Relaxed structures: Mn2FeCo

Films of Mn2FeCo with (010) faces were cut to different thicknesses. Each has the bulk's composition, and bare surfaces. Indices refer to the conventional cell of the ordered crystal (Immm). The in-plane lattice was held at the bulk's, and all atoms relaxed.

The (010) surface of Mn2FeCo (Immm), 3.9 Å film, spin-polarized, relaxed in PBEsol (VASP) (doubtful):
8
Lattice="7.9759 0 0 0 2.7247 0 0 0 14.9741" pbc="T T F"
Fe 0 0 6.149
Mn 1.98 1.362 6.648
Mn 5.996 1.362 6.648
Co 3.988 0 6.863
Co 0 1.362 8.111
Mn 2.008 0 8.326
Mn 5.968 0 8.326
Fe 3.988 1.362 8.825
